Relaxed structures: InGaZnO4

In InGaZnO4, every In atom was replaced by Al or Sc. Each began in the structure of InGaZnO4, and the atoms and the lattice relaxed within its symmetry.

ScGaZnO4 (Imma), relaxed in PBEsol (VASP):
{"group": "Imma", "cell": {"a": 5.978, "b": 6.115, "c": 8.516}, "sites": [["Ga", "4c", 0.25, 0.25, 0.25], ["O", "8h", 0, 0.0269, 0.2471], ["O", "8i", 0.2346, 0.25, 0.0139], ["Sc", "4a", 0, 0, 0], ["Zn", "4e", 0, 0.25, 0.6224]]}
